Relaxed structures: MnTi3C2As2

One point defect at a time was put into MnTi3C2As2: Ti vacancy (site 2 of 3); Mn-on-As antisite (next to 6 Ti); As interstitial. The perfect cell has 32 atoms. Its lattice was held, and the atoms relaxed.

MnTi3C2As2 (P3m1), spin-polarized, relaxed in r2SCAN:
{"group": "P3m1", "cell": {"a": 3.197, "c": 11.553}, "sites": [["As", "1a", 0, 0, 0.3202], ["As", "1b", "1/3", "2/3", 0.8392], ["C", "1c", "2/3", "1/3", 0.0925], ["C", "1c", "2/3", "1/3", 0.5818], ["Mn", "1b", "1/3", "2/3", 0.1794], ["Ti", "1a", 0, 0, 0.68], ["Ti", "1a", 0, 0, 0.9987], ["Ti", "1b", "1/3", "2/3", 0.484]]}

MnTi3C2As2 (P3m1), spin-polarized, relaxed in PBEsol:
{"group": "P3m1", "cell": {"a": 3.134, "c": 11.576}, "sites": [["As", "1a", 0, 0, 0.3185], ["As", "1c", "2/3", "1/3", 0.8399], ["C", "1b", "1/3", "2/3", 0.0976], ["C", "1b", "1/3", "2/3", 0.5816], ["Mn", "1c", "2/3", "1/3", 0.1741], ["Ti", "1a", 0, 0, 0.0005], ["Ti", "1a", 0, 0, 0.6797], ["Ti", "1c", "2/3", "1/3", 0.4839]]}

A neutral Ti vacancy (site 2 of 3) in MnTi3C2As2 (P3m1), 32-atom cell, spin-polarized, relaxed in r2SCAN:
{"group": "P3m1", "cell": {"a": 6.394, "c": 11.553}, "sites": [["As", "1a", 0, 0, 0.678], ["As", "1c", "2/3", "1/3", 0.1638], ["As", "3d", 0.0051, 0.5025, 0.6789], ["As", "3d", 0.1619, 0.3238, 0.1617], ["C", "1b", "1/3", "2/3", 0.4156], ["C", "1b", "1/3", "2/3", 0.9064], ["C", "3d", 0.335, 0.1675, 0.9068], ["C", "3d", 0.3498, 0.1749, 0.424], ["Mn", "1c", "2/3", "1/3", 0.8185], ["Mn", "3d", 0.1672, 0.3344, 0.8193], ["Ti", "1a", 0, 0, 0.9989], ["Ti", "1c", "2/3", "1/3", 0.522], ["Ti", "3d", 0.0023, 0.5012, 0.0002], ["Ti", "3d", 0.1624, 0.3248, 0.5109], ["Ti", "3d", 0.502, 0.0041, 0.3226]]}

A neutral Ti vacancy (site 2 of 3) in MnTi3C2As2 (P3m1), 32-atom cell, spin-polarized, relaxed in PBEsol:
{"group": "P3m1", "cell": {"a": 6.268, "c": 11.576}, "sites": [["As", "1a", 0, 0, 0.6798], ["As", "1c", "2/3", "1/3", 0.1627], ["As", "3d", 0.0045, 0.5022, 0.6804], ["As", "3d", 0.161, 0.3219, 0.162], ["C", "1b", "1/3", "2/3", 0.4166], ["C", "1b", "1/3", "2/3", 0.9005], ["C", "3d", 0.335, 0.1675, 0.9017], ["C", "3d", 0.3464, 0.1732, 0.4226], ["Mn", "1c", "2/3", "1/3", 0.8244], ["Mn", "3d", 0.1663, 0.3327, 0.8247], ["Ti", "1a", 0, 0, 0.9967], ["Ti", "1c", "2/3", "1/3", 0.5219], ["Ti", "3d", 0.0021, 0.501, 0.9977], ["Ti", "3d", 0.1629, 0.3257, 0.512], ["Ti", "3d", 0.5019, 0.0037, 0.3233]]}

A neutral Mn-on-As antisite (next to 6 Ti) in MnTi3C2As2 (P3m1), 32-atom cell, spin-polarized, relaxed in r2SCAN:
{"group": "P3m1", "cell": {"a": 6.394, "c": 11.553}, "sites": [["As", "1b", "1/3", "2/3", 0.6802], ["As", "3d", 0.3313, 0.1656, 0.6796], ["As", "3d", 0.5021, 0.0042, 0.1611], ["C", "1c", "2/3", "1/3", 0.4224], ["C", "1c", "2/3", "1/3", 0.9039], ["C", "3d", 0.1679, 0.3358, 0.9049], ["C", "3d", 0.1679, 0.3358, 0.4217], ["Mn", "1a", 0, 0, 0.1596], ["Mn", "1a", 0, 0, 0.8188], ["Mn", "3d", 0.003, 0.5015, 0.8163], ["Ti", "1a", 0, 0, 0.5177], ["Ti", "1b", "1/3", "2/3", 0.3219], ["Ti", "1b", "1/3", "2/3", 0], ["Ti", "3d", 0.0019, 0.5009, 0.5193], ["Ti", "3d", 0.3376, 0.1688, 0.3266], ["Ti", "3d", 0.3391, 0.1696, 0.9945]]}

A neutral Mn-on-As antisite (next to 6 Ti) in MnTi3C2As2 (P3m1), 32-atom cell, spin-polarized, relaxed in PBEsol:
{"group": "P3m1", "cell": {"a": 6.268, "c": 11.576}, "sites": [["As", "1b", "1/3", "2/3", 0.6821], ["As", "3d", 0.3322, 0.1661, 0.681], ["As", "3d", 0.5017, 0.0035, 0.1602], ["C", "1c", "2/3", "1/3", 0.421], ["C", "1c", "2/3", "1/3", 0.9016], ["C", "3d", 0.1677, 0.3353, 0.4214], ["C", "3d", 0.1677, 0.3354, 0.9002], ["Mn", "1a", 0, 0, 0.1593], ["Mn", "1a", 0, 0, 0.8233], ["Mn", "3d", 0.0002, 0.5001, 0.822], ["Ti", "1a", 0, 0, 0.5184], ["Ti", "1b", "1/3", "2/3", 0.3223], ["Ti", "1b", "1/3", "2/3", 0.9976], ["Ti", "3d", 0.0015, 0.5008, 0.519], ["Ti", "3d", 0.3336, 0.1668, 0.3254], ["Ti", "3d", 0.3353, 0.1676, 0.9944]]}

A neutral As interstitial in MnTi3C2As2 (P3m1), 32-atom cell, spin-polarized, relaxed in r2SCAN:
{"group": "P3", "cell": {"a": 6.394, "c": 11.553}, "sites": [["As", "1a", 0, 0, 0.6794], ["As", "1b", "1/3", "2/3", 0.1618], ["As", "1c", "2/3", "1/3", 0.6792], ["As", "3d", 0.146, 0.7326, 0.675], ["As", "3d", 0.3331, 0.1663, 0.1607], ["C", "1a", 0, 0, 0.4104], ["C", "1a", 0, 0, 0.9175], ["C", "3d", 0.0012, 0.4979, 0.9143], ["C", "3d", 0.503, 0.4968, 0.4107], ["Mn", "1b", "1/3", "2/3", 0.8433], ["Mn", "3d", 0.3419, 0.1752, 0.8302], ["Ti", "1b", "1/3", "2/3", 0.4963], ["Ti", "1c", "2/3", "1/3", 0.0089], ["Ti", "1c", "2/3", "1/3", 0.3149], ["Ti", "3d", 0.1654, 0.8344, 0.3152], ["Ti", "3d", 0.1659, 0.3318, 0.0079], ["Ti", "3d", 0.3356, 0.1681, 0.5082]]}

A neutral As interstitial in MnTi3C2As2 (P3m1), 32-atom cell, spin-polarized, relaxed in PBEsol:
{"group": "P3", "cell": {"a": 6.268, "c": 11.576}, "sites": [["As", "1a", 0, 0, 0.6843], ["As", "1b", "1/3", "2/3", 0.1608], ["As", "1c", "2/3", "1/3", 0.6816], ["As", "3d", 0.1149, 0.6893, 0.6752], ["As", "3d", 0.3328, 0.1667, 0.1604], ["C", "1a", 0, 0, 0.4102], ["C", "1a", 0, 0, 0.9125], ["C", "3d", 0.4959, 0, 0.9111], ["C", "3d", 0.5012, 0.4961, 0.4097], ["Mn", "1b", "1/3", "2/3", 0.8436], ["Mn", "3d", 0.3374, 0.1768, 0.8376], ["Ti", "1b", "1/3", "2/3", 0.4963], ["Ti", "1c", "2/3", "1/3", 0.0085], ["Ti", "1c", "2/3", "1/3", 0.314], ["Ti", "3d", 0.1651, 0.3312, 0.3144], ["Ti", "3d", 0.1657, 0.3328, 0.0075], ["Ti", "3d", 0.3339, 0.1658, 0.5061]]}
